Crystal record: MnPdTe4 (C2/m)

The starting structure is a calculated one, made by putting other elements into a structure from the Materials Project or the Crystallography Open Database and relaxing it with the learned potential PET-OMat.

We optimised the atoms and lattice with plane-wave PBEsol in our DFT code, keeping the symmetry. We then ran the hybrid HSE06 (our DFT code) on the result. For comparison we relaxed it with the machine-learned potential MACE-MPA-0.

Computing times, on virtual CPUs of a shared AMD EPYC server
Method | k-points | One run
PBEsol (our DFT code) | 9×9×9 | 1.7 min on 2 CPUs
r2SCAN (GPAW) | 9×9×9 | not given
r2SCAN (our DFT code) | 9×9×9 | 2 min on 2 CPUs
HLE17 (VASP) | 9×9×9 | not given
HSE06 (our DFT code) | 9×9×9 | 2.1 min on 16 CPUs
MACE-MPA-0 | n/a | under 1 s on 1 CPU
PBEsol+DMFT (w2dynamics) | 10×10×10 | not given
One run is the wall time to compute the 6-atom cell from scratch, at fixed geometry with those k-points, plus any analysis of its bands, orbitals and charges, which differs between methods. DMFT's k-points and times are for primitive cells, which can have fewer atoms, and one run covers its bands and all the iterations of its loop.

The formation energy's elemental references include antiferromagnetic fcc Mn. HSE06 tends to make a metal's bands too wide and its moments too large, so a GGA is often nearer to measurement. The density of states is a broadened average over interpolated bands, and can be 20% or more from the value at the Fermi level itself. Bulk MnPdTe4 was computed with parallel spins. At its relaxed geometry under rVV10, the lower of two antiparallel starts ends within 15 meV per magnetic atom, so the true order is left open.

Formation energy (eV/atom): PBEsol gives −0.256, MACE-MPA-0 gives −0.306
Spin moment per atom (μB): PBEsol gives 0.42, HSE06 gives 0.55
Volume per atom (Å³): PBEsol gives 24.01, MACE-MPA-0 gives 25.88
Bulk modulus (GPa): PBEsol gives 51, MACE-MPA-0 gives 41
Density of states at E_F (states/eV per atom): PBEsol gives 0.57, HSE06 gives 0.34

It has no band gap in PBEsol, and the states at the Fermi level are mainly Te p and Mn d. It has none in HSE06 either. r2SCAN-L in the program VASP has no result, as it failed a test of convergence. Dynamical mean-field theory (PBEsol+DMFT in w2dynamics; U = 6 eV and J = 0.76 eV on Mn d; U = 5.1 eV and J = 0.7 eV on Pd d; a static U of 2 eV on Te p) describes the paramagnet at 600 K. Such results depend on U and J, and some true Mott insulators stay metals. The paramagnet is a metal whose carriers scatter strongly off the large moments of Mn, so no mass enhancement is given. It has unscreened d moments of up to 2.9 μB.

At 0 K, PBEsol finds no imaginary vibration at the zone centre.

The crystal is monoclinic (C2/m). Its primitive cell in extended XYZ format, in Å:
6
Lattice="0 -3.8867 0 -6.4161 1.9434 0.0541 -2.7442 1.9434 -5.7525" pbc="T T T"
Mn 0 0 0
Pd -4.58 0 -2.849
Te -2.725 -1.943 -3.141
Te -6.436 1.943 -2.557
Te -4.517 0 -5.535
Te -4.643 0 -0.164